Trigonal Y2H2BrI3 from first principles

This crystal was derived from Y2H2BrI3 (P3m1) by rearranging the Br and I atoms into a pattern of space group P-3m1.

HSE06+D3: hybrid DFT (VASP), gave the structure
r2SCAN+D3(BJ): meta-GGA DFT (VASP), relaxed for itself
GLLB-SC: DFT with a model potential (GPAW), at the HSE06+D3 geometry

Computing times, on virtual CPUs of a shared Intel Xeon server
Method | k-points | One run
HSE06+D3 (VASP) | 4×4×1 | not given
r2SCAN+D3(BJ) (VASP) | 8×8×1 | not given
GLLB-SC (GPAW) | 8×8×1 | 3.7 min on 2 CPUs
CAM-B3LYP (VASP) | 4×4×1 | not given
One run is the wall time to compute the 16-atom cell from scratch, at fixed geometry with those k-points, plus any analysis of its bands, orbitals and charges, which differs between methods. Semilocal runs correct the energies, forces and stresses of HSE06+D3 (VASP) and CAM-B3LYP (VASP) for a coarse k-mesh, and a single run's time leaves them out.

Spin-orbit coupling is left out of the properties listed below, though the crystal holds I. The formation energy's elemental references include the Br2 molecule and the I2 molecule. HSE06+D3 (VASP): In tests on layered crystals, this functional mostly had a layer's own lattice within 1%, but put the layers 2 to 3% too far apart. The HSE06+D3 k-mesh is coarse, which can put its gap about 0.05 eV off.

Property | Method and value
Band gap (eV) | HSE06+D3 gives 3.81, r2SCAN+D3(BJ) gives 3.27, GLLB-SC gives 4.91
Formation energy (eV/atom) | r2SCAN+D3(BJ) gives −1.668
Volume per atom (Å³) | HSE06+D3 gives 25.95, r2SCAN+D3(BJ) gives 25.47
Harmonic-mean electron mass (m_e) | r2SCAN+D3(BJ) gives 0.888, GLLB-SC gives 0.884

In HSE06+D3 the gap is indirect. CAM-B3LYP typically makes a semiconductor's gap 2.5 eV too wide. The hybrid CAM-B3LYP in the program VASP disagrees on the band gap, giving 6.81 eV.

data_Y2H2BrI3
_symmetry_space_group_name_H-M 'P-3m1'
_symmetry_Int_Tables_number 164
_cell_length_a 3.937
_cell_length_b 3.937
_cell_length_c 30.922
_cell_angle_alpha 90
_cell_angle_beta 90
_cell_angle_gamma 120
loop_
_atom_site_label
_atom_site_fract_x
_atom_site_fract_y
_atom_site_fract_z
H1 0.3333 0.6667 0.1286
H2 0.6667 0.3333 0.3725
I1 0.6667 0.3333 0.0603
I2 0.3333 0.6667 0.4399
Y1 0 0 0.1286
Y2 0 0 0.3713
Br1 0.3333 0.6667 0.3116
I3 0.6667 0.3333 0.1969